Relaxed structures: CdSnO3

Films of CdSnO3 were cut with (001) or (100) faces. Each has the bulk's composition, and bare surfaces. The in-plane lattice was held at the bulk's, and all atoms relaxed.

CdSnO3 (Pnma), relaxed in r2SCAN+rVV10:
{"group": "Pnma", "cell": {"a": 5.586, "b": 7.877, "c": 5.46}, "sites": [["Cd", "4c", 0.047, 0.25, 0.4881], ["O", "4c", 0.0502, 0.75, 0.113], ["O", "8d", 0.1973, 0.5604, 0.6938], ["Sn", "4a", 0, 0, 0]]}

The (001) surface of CdSnO3 (Pnma), 11.0 Å film, relaxed in HSE06:
40
Lattice="5.5856 0 0 0 7.9015 0 0 0 23.3289" pbc="T T F"
O 1.853 0.058 6.681
O 1.853 3.892 6.681
O 5.268 5.926 6.849
Cd 2.927 5.926 7.141
Cd 2.836 1.975 7.322
O 5.157 1.975 7.536
Sn 0.126 4.039 7.614
Sn 0.126 7.814 7.614
O 3.932 4.332 8.574
O 3.932 7.52 8.574
O 1.009 4.346 9.4
O 1.009 7.506 9.4
O 2.462 1.975 9.624
Sn 2.821 0.013 10.243
Sn 2.821 3.938 10.243
Cd 5.344 5.926 10.333
Cd 0.304 1.975 10.428
O 3.105 5.926 10.828
O 4.487 0.492 11.359
O 4.487 3.459 11.359
O 1.694 0.492 11.97
O 1.694 3.459 11.97
O 0.312 5.926 12.501
Cd 3.097 1.975 12.901
Cd 2.551 5.926 12.996
Sn 0.028 0.013 13.085
Sn 0.028 3.938 13.085
O 5.255 1.975 13.705
O 3.802 4.346 13.929
O 3.802 7.506 13.929
O 1.139 4.332 14.755
O 1.139 7.52 14.755
Sn 2.919 4.039 15.715
Sn 2.919 7.814 15.715
O 2.364 1.975 15.793
Cd 0.043 1.975 16.007
Cd 0.134 5.926 16.188
O 2.475 5.926 16.48
O 4.646 0.058 16.648
O 4.646 3.892 16.648

The (001) surface of CdSnO3 (Pnma), 11.0 Å film, relaxed in r2SCAN:
40
Lattice="5.6004 0 0 0 7.9043 0 0 0 23.3289" pbc="T T F"
O 1.867 0.061 6.677
O 1.867 3.891 6.677
O 5.289 5.928 6.835
Cd 2.925 5.928 7.167
Cd 2.849 1.976 7.349
O 5.183 1.976 7.599
Sn 0.131 4.045 7.61
Sn 0.131 7.811 7.61
O 3.943 4.343 8.578
O 3.943 7.514 8.578
O 1.012 4.348 9.402
O 1.012 7.508 9.402
O 2.471 1.976 9.624
Sn 2.824 0.014 10.257
Sn 2.824 3.938 10.257
Cd 5.338 5.928 10.32
Cd 0.281 1.976 10.369
O 3.104 5.928 10.838
O 4.504 0.494 11.351
O 4.504 3.458 11.351
O 1.704 0.494 11.978
O 1.704 3.458 11.978
O 0.304 5.928 12.491
Cd 3.081 1.976 12.96
Cd 2.538 5.928 13.009
Sn 0.024 0.014 13.072
Sn 0.024 3.938 13.072
O 5.271 1.976 13.705
O 3.812 4.348 13.927
O 3.812 7.508 13.927
O 1.143 4.343 14.751
O 1.143 7.514 14.751
O 2.383 1.976 15.73
Sn 2.931 4.045 15.719
Sn 2.931 7.811 15.719
Cd 0.049 1.976 15.98
Cd 0.125 5.928 16.161
O 2.488 5.928 16.494
O 4.668 0.061 16.652
O 4.668 3.891 16.652

The (001) surface of CdSnO3 (Pnma), 11.0 Å film, relaxed in r2SCAN+rVV10:
40
Lattice="5.5863 0 0 0 7.877 0 0 0 23.3289" pbc="T T F"
O 1.868 0.062 6.688
O 1.868 3.876 6.688
O 5.276 5.908 6.84
Cd 2.911 5.908 7.188
Cd 2.845 1.969 7.369
O 5.177 1.969 7.637
Sn 0.132 4.034 7.62
Sn 0.132 7.782 7.62
O 3.933 4.331 8.589
O 3.933 7.485 8.589
O 1.01 4.336 9.41
O 1.01 7.479 9.41
O 2.463 1.969 9.629
Sn 2.816 0.015 10.266
Cd 0.269 1.969 10.347
Sn 2.816 3.923 10.266
Cd 5.317 5.908 10.32
O 3.092 5.908 10.846
O 4.497 0.493 11.348
O 4.497 3.445 11.348
O 1.704 0.493 11.981
O 1.704 3.445 11.981
O 0.299 5.908 12.483
Cd 3.062 1.969 12.982
Cd 2.524 5.908 13.009
Sn 0.023 0.015 13.063
Sn 0.023 3.923 13.063
O 5.257 1.969 13.7
O 3.803 4.336 13.919
O 3.803 7.479 13.919
O 1.14 4.331 14.74
O 1.14 7.485 14.74
O 2.384 1.969 15.692
Sn 2.925 4.034 15.709
Sn 2.925 7.782 15.709
Cd 0.051 1.969 15.96
Cd 0.118 5.908 16.141
O 2.483 5.908 16.489
O 4.661 0.062 16.641
O 4.661 3.876 16.641

The (100) surface of CdSnO3 (Pnma), 11.2 Å film, relaxed in r2SCAN+rVV10:
40
Lattice="7.877 0 0 0 5.4597 0 0 0 23.5927" pbc="T T F"
O 4.031 4.367 6.561
O 7.785 4.367 6.561
Cd 5.908 5.377 7.014
O 5.908 2.097 7.219
Cd 1.969 5.247 7.408
Sn 4.038 2.795 7.756
Sn 7.777 2.795 7.756
O 1.969 3.085 7.97
O 0.344 0.973 8.501
O 3.594 0.973 8.501
O 4.392 3.742 9.466
O 7.423 3.742 9.466
Sn 3.996 0.082 10.331
Sn 7.819 0.082 10.331
O 5.908 0.726 10.27
Cd 1.969 2.803 10.271
O 1.969 5.009 10.486
Cd 5.908 2.876 10.856
O 0.441 1.729 11.479
O 3.497 1.729 11.479
O 4.38 4.459 12.114
O 7.436 4.459 12.114
Cd 1.969 0.146 12.737
O 5.908 2.279 13.107
Cd 5.908 0.073 13.322
Sn 0.058 2.812 13.262
Sn 3.881 2.812 13.262
O 1.969 3.456 13.323
O 0.454 1.012 14.127
O 3.485 1.012 14.127
O 4.283 3.703 15.092
O 7.533 3.703 15.092
O 5.908 0.355 15.623
Sn 0.1 0.065 15.837
Sn 3.839 0.065 15.837
Cd 5.908 2.517 16.184
O 1.969 4.827 16.374
Cd 1.969 2.647 16.578
O 0.092 1.637 17.032
O 3.846 1.637 17.032
